Relaxed structures: SrLaGaO4

Biaxial strain was applied to SrLaGaO4 in the (100) plane. Positive strain is tensile. The atoms and the rest of the lattice relaxed, so that the only stress is the imposed one.

SrLaGaO4 (I4mm), -0.5% biaxial strain in the (100) plane, relaxed in PBEsol (VASP):
{"group": "Imm2", "cell": {"a": 3.822, "b": 3.857, "c": 12.426}, "sites": [["Ga", "2a", 0, 0, 0.0061], ["La", "2a", 0, 0, 0.3584], ["O", "2a", 0, 0, 0.1696], ["O", "2a", 0, 0, 0.8348], ["O", "2b", 0, 0.5, 0.4945], ["O", "2b", 0, 0.5, 0.9946], ["Sr", "2a", 0, 0, 0.642]]}

SrLaGaO4 (I4mm), -1% biaxial strain in the (100) plane, relaxed in PBEsol (VASP):
{"group": "Imm2", "cell": {"a": 3.803, "b": 3.874, "c": 12.364}, "sites": [["Ga", "2b", 0, 0.5, 0.0058], ["La", "2b", 0, 0.5, 0.3584], ["O", "2a", 0, 0, 0.4947], ["O", "2a", 0, 0, 0.9948], ["O", "2b", 0, 0.5, 0.1697], ["O", "2b", 0, 0.5, 0.8348], ["Sr", "2b", 0, 0.5, 0.6419]]}

SrLaGaO4 (I4mm), -1.5% biaxial strain in the (100) plane, relaxed in PBEsol (VASP):
{"group": "Imm2", "cell": {"a": 3.783, "b": 3.89, "c": 12.301}, "sites": [["Ga", "2b", 0, 0.5, 0.0056], ["La", "2b", 0, 0.5, 0.3584], ["O", "2a", 0, 0, 0.4948], ["O", "2a", 0, 0, 0.995], ["O", "2b", 0, 0.5, 0.1697], ["O", "2b", 0, 0.5, 0.8348], ["Sr", "2b", 0, 0.5, 0.6417]]}

SrLaGaO4 (I4mm), -1.5% biaxial strain in the (100) plane, other dimensions held, relaxed in PBEsol (VASP):
{"group": "Imm2", "cell": {"a": 3.783, "b": 3.841, "c": 12.301}, "sites": [["Ga", "2b", 0, 0.5, 0.006], ["La", "2b", 0, 0.5, 0.3582], ["O", "2a", 0, 0, 0.4948], ["O", "2a", 0, 0, 0.995], ["O", "2b", 0, 0.5, 0.1697], ["O", "2b", 0, 0.5, 0.8345], ["Sr", "2b", 0, 0.5, 0.6418]]}
